Relaxed structures: Ca6SnSiO2

In Ca6SnSiO2, every Ca atom was replaced by Mg, Sr or Ba. Each began in the structure of Ca6SnSiO2, and the atoms and the lattice relaxed within its symmetry.

Ca6SnSiO2 (P4/mmm), relaxed in PBEsol (VASP):
{"group": "P4/mmm", "cell": {"a": 6.681, "c": 4.717}, "sites": [["Ca", "2e", 0, 0.5, 0.5], ["Ca", "4j", 0.254, 0.254, 0], ["O", "2f", 0, 0.5, 0], ["Si", "1d", 0.5, 0.5, 0.5], ["Sn", "1b", 0, 0, 0.5]]}

Ca6SnSiO2 (P4/mmm), relaxed in LDA (GPAW):
{"group": "P4/mmm", "cell": {"a": 6.596, "c": 4.657}, "sites": [["Ca", "2e", 0, 0.5, 0.5], ["Ca", "4j", 0.254, 0.254, 0], ["O", "2f", 0, 0.5, 0], ["Si", "1d", 0.5, 0.5, 0.5], ["Sn", "1b", 0, 0, 0.5]]}

Ca6SnSiO2 (P4/mmm), relaxed in SG4 (VASP):
{"group": "P4/mmm", "cell": {"a": 6.693, "c": 4.724}, "sites": [["Ca", "2e", 0, 0.5, 0.5], ["Ca", "4j", 0.2541, 0.2541, 0], ["O", "2f", 0, 0.5, 0], ["Si", "1d", 0.5, 0.5, 0.5], ["Sn", "1b", 0, 0, 0.5]]}

Mg6SnSiO2 (P4/mmm), relaxed in PBEsol (VASP):
{"group": "P4/mmm", "cell": {"a": 6.049, "c": 4.242}, "sites": [["Mg", "2e", 0, 0.5, 0.5], ["Mg", "4j", 0.2558, 0.2558, 0], ["O", "2f", 0, 0.5, 0], ["Si", "1d", 0.5, 0.5, 0.5], ["Sn", "1b", 0, 0, 0.5]]}

Sr6SnSiO2 (P4/mmm), relaxed in r2SCAN (VASP):
{"group": "P4/mmm", "cell": {"a": 7.211, "c": 5.093}, "sites": [["O", "2f", 0, 0.5, 0], ["Si", "1d", 0.5, 0.5, 0.5], ["Sn", "1b", 0, 0, 0.5], ["Sr", "2e", 0, 0.5, 0.5], ["Sr", "4j", 0.2536, 0.2536, 0]]}

Sr6SnSiO2 (P4/mmm), relaxed in PBEsol (VASP):
{"group": "P4/mmm", "cell": {"a": 7.14, "c": 5.043}, "sites": [["O", "2f", 0, 0.5, 0], ["Si", "1d", 0.5, 0.5, 0.5], ["Sn", "1b", 0, 0, 0.5], ["Sr", "2e", 0, 0.5, 0.5], ["Sr", "4j", 0.2537, 0.2537, 0]]}

Ba6SnSiO2 (P4/mmm), unstable to distortion according to a learned potential, relaxed in PBEsol (VASP):
{"group": "P4/mmm", "cell": {"a": 7.553, "c": 5.334}, "sites": [["Ba", "2e", 0, 0.5, 0.5], ["Ba", "4j", 0.2542, 0.2542, 0], ["O", "2f", 0, 0.5, 0], ["Si", "1d", 0.5, 0.5, 0.5], ["Sn", "1b", 0, 0, 0.5]]}

Ba6SnSiO2 (P4/mmm), unstable to distortion according to a learned potential, relaxed in LDA (GPAW):
{"group": "P4/mmm", "cell": {"a": 7.507, "c": 5.305}, "sites": [["Ba", "2e", 0, 0.5, 0.5], ["Ba", "4j", 0.2541, 0.2541, 0], ["O", "2f", 0, 0.5, 0], ["Si", "1d", 0.5, 0.5, 0.5], ["Sn", "1b", 0, 0, 0.5]]}

Ba6SnSiO2 (P4/mmm), unstable to distortion according to a learned potential, relaxed in SG4 (VASP):
{"group": "P4/mmm", "cell": {"a": 7.555, "c": 5.334}, "sites": [["Ba", "2e", 0, 0.5, 0.5], ["Ba", "4j", 0.2544, 0.2544, 0], ["O", "2f", 0, 0.5, 0], ["Si", "1d", 0.5, 0.5, 0.5], ["Sn", "1b", 0, 0, 0.5]]}

Sr6SnSiO2 (P4/mmm), held on the lattice of Ca6SnSiO2, relaxed in r2SCAN (VASP):
{"group": "P4/mmm", "cell": {"a": 6.744, "c": 4.763}, "sites": [["O", "2f", 0, 0.5, 0], ["Si", "1d", 0.5, 0.5, 0.5], ["Sn", "1b", 0, 0, 0.5], ["Sr", "2e", 0, 0.5, 0.5], ["Sr", "4j", 0.2551, 0.2551, 0]]}

Sr6SnSiO2 (P4/mmm), held on the lattice of Ca6SnSiO2, relaxed in PBEsol (VASP):
{"group": "P4/mmm", "cell": {"a": 6.68, "c": 4.717}, "sites": [["O", "2f", 0, 0.5, 0], ["Si", "1d", 0.5, 0.5, 0.5], ["Sn", "1b", 0, 0, 0.5], ["Sr", "2e", 0, 0.5, 0.5], ["Sr", "4j", 0.2552, 0.2552, 0]]}
